Monoclinic Na2Li2V4SeS7 from first principles

Na2Li2V4SeS7 was built from NaLiTa2S4 (P-3m1) by replacing Ta by V, then replacing 12.5% of the S by Se in an ordered pattern.

We optimised the atoms and lattice with plane-wave HSE06 in our DFT code, keeping the symmetry. For comparison we relaxed it with r2SCAN (our DFT code) and the machine-learned potential MACE-MPA-0.

Computing times, on virtual CPUs of a shared AMD EPYC server
Method | k-points | One run
HSE06 (our DFT code) | 8×8×8 | 2 min on 16 CPUs
r2SCAN (our DFT code) | 8×8×8 | 3 min on 2 CPUs
r2SCAN+D3(BJ) (our DFT code) | 8×8×8 | 1.9 min on 2 CPUs
HSE12 (our DFT code) | 4×4×4 | 2.1 min on 2 CPUs
G0W0@r2SCAN (VASP) | 3×3×3 | not given
MACE-MPA-0 | n/a | under 1 s on 1 CPU
One run is the wall time to compute the 16-atom cell from scratch, at fixed geometry with those k-points, plus any analysis of its bands, orbitals and charges, which differs between methods.

The formation energy's elemental references include the S8 molecule.

The crystal is monoclinic (Cm). Its primitive cell in POSCAR format:
Na2Li2V4SeS7
1.0
-3.2556 0 0
0 5.6386 0.0025
1.6278 -2.8251 -13.382
Li Na Se S V
2 2 1 7 4
Direct
0.7496 0.7514 0.4993
0.2502 0.2489 0.5004
0.001 0.9935 0.002
0.5037 0.5087 0.0073
0.9239 0.2592 0.8478
0.4202 0.753 0.8405
0.0789 0.7461 0.1579
0.5786 0.2438 0.1571
0.8132 0.1462 0.6263
0.3118 0.6463 0.6235
0.1861 0.8529 0.3722
0.6862 0.3527 0.3723
0.8662 0.8607 0.7324
0.3657 0.3723 0.7314
0.6323 0.6316 0.2647
0.1324 0.1327 0.2648

Method | Band gap (eV) | Formation energy (eV/atom) | Volume per atom (Å³) | Harmonic-mean electron mass (m_e)
HSE06 | 0.73 | −1.202 | 15.35 | n/a
r2SCAN | 0.37 | −1.254 | 15.70 | 0.865
MACE-MPA-0 | n/a | −1.013 | 16.42 | n/a

In HSE06 the gap is indirect.

At 0 K, PBEsol in our DFT code finds no imaginary vibration at the zone centre. Its HSE06 energy of mixing from NaLiV2S4 and NaLiV2Se4 in the P-3m1 structure is +5 meV/atom.